Relaxed structures: Ir4Pd

Films of Ir4Pd with (100) faces were cut to different thicknesses. Each has the bulk's composition, and bare surfaces. Indices refer to the conventional cell of the ordered crystal (C2/m). On the cubic axes of the simpler crystal in which Pd and Ir aren't told apart, (100) is of the type {211}. The in-plane lattice was held at the bulk's, and all atoms relaxed.

The (100) surface of Ir4Pd (C2/m), 4.0 Å film, relaxed in PBE (VASP):
5
Lattice="6.7274 0 0 0 2.7428 0 0 0 16.1089" pbc="T T F"
Ir 3.185 1.371 6.508
Ir 1.14 0 7.381
Pd 5.602 1.371 8.054
Ir 3.336 0 8.728
Ir 1.291 1.371 9.601

The (100) surface of Ir4Pd (C2/m), 7.9 Å film, relaxed in PBE (VASP):
10
Lattice="6.7274 0 0 0 2.7428 0 0 0 20.0728" pbc="T T F"
Ir 3.21 1.371 6.63
Ir 1.174 0 7.375
Pd 5.613 1.371 7.846
Ir 3.371 0 8.89
Ir 1.068 1.371 9.693
Ir 5.646 0 10.38
Ir 3.343 1.371 11.182
Pd 1.102 0 12.227
Ir 5.541 1.371 12.698
Ir 3.504 0 13.443

The (100) surface of Ir4Pd (C2/m), 11.9 Å film, relaxed in PBE (VASP):
15
Lattice="6.7274 0 0 0 2.7428 0 0 0 24.0368" pbc="T T F"
Ir 3.22 1.371 6.658
Ir 1.166 0 7.347
Pd 5.606 1.371 7.857
Ir 3.362 0 8.919
Ir 1.048 1.371 9.649
Ir 5.595 0 10.409
Ir 3.405 1.371 11.222
Pd 1.113 0 12.018
Ir 5.548 1.371 12.815
Ir 3.357 0 13.628
Ir 1.177 1.371 14.388
Ir 5.591 0 15.118
Pd 3.347 1.371 16.18
Ir 1.059 0 16.689
Ir 5.733 1.371 17.379
